Crystal record: Al4GeHfO10 (Amm2)

This crystal was modelled from Al4GeSiO10 (Amm2; itself made from Al2SiO5 by substitution) by replacing Si by Hf.

r2SCAN: meta-GGA DFT (our DFT code), gave the structure
HSE06: hybrid DFT (VASP), at the r2SCAN geometry
PBEsol: plane-wave DFT (our DFT code), relaxed for itself

Computing times, on virtual CPUs of a shared Intel Xeon server
Method | k-points | One run
r2SCAN (our DFT code) | 3×8×8 | 2.2 min on 4 CPUs
PBEsol (our DFT code) | 3×8×8 | 3.4 min on 2 CPUs
r2SCAN+D3(BJ) (our DFT code) | 3×8×8 | 4.4 min on 1 CPU
mTASK (VASP) | 3×8×8 | not given
PBE0+SOC (our DFT code) | 2×4×4 | 15 min on 4 CPUs
HSE06 (VASP) | 2×4×4 | not given
HSE06+BSE (VASP) | 2×7×7 | not given
One run is the wall time to compute the 16-atom cell from scratch, at fixed geometry with those k-points, plus any analysis of its bands, orbitals and charges, which differs between methods. The time of a method with +BSE in its name includes its semilocal bands and screening, but not the run whose gap it borrows.

The crystal is orthorhombic (Amm2). Its primitive cell in POSCAR format:
Al4GeHfO10
1.0
9.8651 0 0
0 1.7949 4.7187
0 -1.7949 4.7187
O Al Hf Ge
10 4 1 1
Direct
0.166 0.3134 0.3134
0.3056 0.6928 0.6928
0.6944 0.6928 0.6928
0.834 0.3134 0.3134
0.1285 0.0488 0.0488
0.3552 0.959 0.959
0 0.7532 0.7532
0.5 0.2199 0.2199
0.8715 0.0488 0.0488
0.6448 0.959 0.959
0.2927 0.1377 0.1377
0.184 0.8633 0.8633
0.7073 0.1377 0.1377
0.816 0.8633 0.8633
0.5 0.8138 0.8138
0 0.1831 0.1831

Property | Method and value
Band gap (eV) | r2SCAN gives 4.77, HSE06 gives 5.88, PBEsol gives 3.93
Formation energy (eV/atom) | r2SCAN gives −3.043, PBEsol gives −2.859
Volume per atom (Å³) | r2SCAN gives 10.44, PBEsol gives 10.50
Mean static permittivity | r2SCAN gives 17.5, PBEsol gives 14.7
Harmonic-mean electron mass (m_e) | r2SCAN gives 0.526
Harmonic-mean hole mass (m_e) | r2SCAN gives 1.31

In r2SCAN the gap is direct; the valence edge is mainly O p. Excitons were added by the Bethe-Salpeter equation (HSE06+BSE, in VASP), on PBEsol bands moved rigidly to the gap of HSE06. The equation's k-mesh and limited bands can put its refractive index 5% off, or 10% near the absorption edge. HSE06's gap is often 1 to 3 eV too narrow in a wide-gap crystal, and about 1 eV in a thin film, which puts the excitons too low by as much, and an index up to 15% too high. In HSE06+BSE, the mean refractive index at 589 nm is 1.88.

At 0 K, r2SCAN finds no imaginary vibration at the zone centre.